Relaxed structures: Nb4Mo3Cr

In Nb4Mo3Cr, one Nb atom in 16 (8-fold site) was replaced by V or Zr. All runs used one cell of 32 atoms, in which the atoms and the lattice relaxed.

Nb4Mo3Cr (P4/mmm), relaxed in r2SCAN:
{"group": "P4/mmm", "cell": {"a": 3.19, "c": 12.739}, "sites": [["Cr", "1d", 0.5, 0.5, 0.5], ["Mo", "1c", 0.5, 0.5, 0], ["Mo", "2h", 0.5, 0.5, 0.2538], ["Nb", "2g", 0, 0, 0.1272], ["Nb", "2g", 0, 0, 0.3808]]}

Nb4Mo3Cr (P4/mmm), relaxed in HSE06:
{"group": "P4/mmm", "cell": {"a": 3.173, "c": 12.693}, "sites": [["Cr", "1d", 0.5, 0.5, 0.5], ["Mo", "1c", 0.5, 0.5, 0], ["Mo", "2h", 0.5, 0.5, 0.2532], ["Nb", "2g", 0, 0, 0.1273], ["Nb", "2g", 0, 0, 0.3816]]}

V substituting for Nb (8-fold site) in Nb4Mo3Cr (P4/mmm), 1 in 16, relaxed in r2SCAN:
{"group": "I4mm", "cell": {"a": 6.36, "c": 25.409}, "sites": [["Cr", "8c", 0.2498, 0.2498, 0.7496], ["Mo", "8c", 0.2477, 0.2477, 0.0009], ["Mo", "8c", 0.2477, 0.2477, 0.126], ["Mo", "8c", 0.2499, 0.2499, 0.3734], ["Nb", "2a", 0, 0, 0.1893], ["Nb", "2a", 0, 0, 0.3094], ["Nb", "2a", 0, 0, 0.4367], ["Nb", "2a", 0, 0, 0.5636], ["Nb", "2a", 0, 0, 0.6902], ["Nb", "2a", 0, 0, 0.8097], ["Nb", "2a", 0, 0, 0.9375], ["Nb", "4b", 0, 0.5, 0.0636], ["Nb", "4b", 0, 0.5, 0.1901], ["Nb", "4b", 0, 0.5, 0.3096], ["Nb", "4b", 0, 0.5, 0.4368], ["V", "2a", 0, 0, 0.0635]]}

V substituting for Nb (8-fold site) in Nb4Mo3Cr (P4/mmm), 1 in 16, relaxed in PBEsol:
{"group": "I4mm", "cell": {"a": 6.313, "c": 25.212}, "sites": [["Cr", "8c", 0.2499, 0.2499, 0.7496], ["Mo", "8c", 0.2477, 0.2477, 0.0009], ["Mo", "8c", 0.2478, 0.2478, 0.1261], ["Mo", "8c", 0.2499, 0.2499, 0.3733], ["Nb", "2a", 0, 0, 0.1892], ["Nb", "2a", 0, 0, 0.3095], ["Nb", "2a", 0, 0, 0.4368], ["Nb", "2a", 0, 0, 0.5636], ["Nb", "2a", 0, 0, 0.69], ["Nb", "2a", 0, 0, 0.8098], ["Nb", "2a", 0, 0, 0.9375], ["Nb", "4b", 0, 0.5, 0.0636], ["Nb", "4b", 0, 0.5, 0.19], ["Nb", "4b", 0, 0.5, 0.3097], ["Nb", "4b", 0, 0.5, 0.4368], ["V", "2a", 0, 0, 0.0635]]}

V substituting for Nb (8-fold site) in Nb4Mo3Cr (P4/mmm), 1 in 16, relaxed in HSE06:
{"group": "I4mm", "cell": {"a": 6.326, "c": 25.312}, "sites": [["Cr", "8c", 0.2498, 0.2498, 0.7496], ["Mo", "8c", 0.2474, 0.2474, 0.1256], ["Mo", "8c", 0.2475, 0.2475, 0.001], ["Mo", "8c", 0.2498, 0.2498, 0.3738], ["Nb", "2a", 0, 0, 0.1897], ["Nb", "2a", 0, 0, 0.3089], ["Nb", "2a", 0, 0, 0.4365], ["Nb", "2a", 0, 0, 0.5637], ["Nb", "2a", 0, 0, 0.6907], ["Nb", "2a", 0, 0, 0.8094], ["Nb", "2a", 0, 0, 0.9374], ["Nb", "4b", 0, 0.5, 0.0636], ["Nb", "4b", 0, 0.5, 0.1905], ["Nb", "4b", 0, 0.5, 0.3092], ["Nb", "4b", 0, 0.5, 0.4367], ["V", "2a", 0, 0, 0.0636]]}

Zr substituting for Nb (8-fold site) in Nb4Mo3Cr (P4/mmm), 1 in 16, relaxed in r2SCAN:
{"group": "I4mm", "cell": {"a": 6.392, "c": 25.537}, "sites": [["Cr", "8c", 0.2496, 0.2496, 0.2503], ["Mo", "8c", 0.2476, 0.2476, 0.6278], ["Mo", "8c", 0.2476, 0.2476, 0.4991], ["Mo", "8c", 0.2498, 0.2498, 0.8728], ["Nb", "2a", 0, 0, 0.1909], ["Nb", "2a", 0, 0, 0.3097], ["Nb", "2a", 0, 0, 0.4363], ["Nb", "2a", 0, 0, 0.5636], ["Nb", "2a", 0, 0, 0.6904], ["Nb", "2a", 0, 0, 0.8096], ["Nb", "2a", 0, 0, 0.9359], ["Nb", "4b", 0, 0.5, 0.0636], ["Nb", "4b", 0, 0.5, 0.1907], ["Nb", "4b", 0, 0.5, 0.3096], ["Nb", "4b", 0, 0.5, 0.436], ["Zr", "2a", 0, 0, 0.0636]]}

Zr substituting for Nb (8-fold site) in Nb4Mo3Cr (P4/mmm), 1 in 16, relaxed in PBEsol:
{"group": "I4mm", "cell": {"a": 6.343, "c": 25.334}, "sites": [["Cr", "8c", 0.2497, 0.2497, 0.2503], ["Mo", "8c", 0.2478, 0.2478, 0.4992], ["Mo", "8c", 0.2478, 0.2478, 0.6279], ["Mo", "8c", 0.2498, 0.2498, 0.8727], ["Nb", "2a", 0, 0, 0.1909], ["Nb", "2a", 0, 0, 0.3098], ["Nb", "2a", 0, 0, 0.4363], ["Nb", "2a", 0, 0, 0.5636], ["Nb", "2a", 0, 0, 0.6904], ["Nb", "2a", 0, 0, 0.8097], ["Nb", "2a", 0, 0, 0.9359], ["Nb", "4b", 0, 0.5, 0.0635], ["Nb", "4b", 0, 0.5, 0.1906], ["Nb", "4b", 0, 0.5, 0.3097], ["Nb", "4b", 0, 0.5, 0.4361], ["Zr", "2a", 0, 0, 0.0636]]}

Zr substituting for Nb (8-fold site) in Nb4Mo3Cr (P4/mmm), 1 in 16, relaxed in HSE06:
{"group": "I4mm", "cell": {"a": 6.358, "c": 25.438}, "sites": [["Cr", "8c", 0.2496, 0.2496, 0.2503], ["Mo", "8c", 0.2474, 0.2474, 0.6275], ["Mo", "8c", 0.2475, 0.2475, 0.4991], ["Mo", "8c", 0.2497, 0.2497, 0.8731], ["Nb", "2a", 0, 0, 0.1914], ["Nb", "2a", 0, 0, 0.3093], ["Nb", "2a", 0, 0, 0.4363], ["Nb", "2a", 0, 0, 0.5636], ["Nb", "2a", 0, 0, 0.6907], ["Nb", "2a", 0, 0, 0.8091], ["Nb", "2a", 0, 0, 0.9358], ["Nb", "4b", 0, 0.5, 0.0637], ["Nb", "4b", 0, 0.5, 0.1911], ["Nb", "4b", 0, 0.5, 0.3092], ["Nb", "4b", 0, 0.5, 0.436], ["Zr", "2a", 0, 0, 0.0637]]}
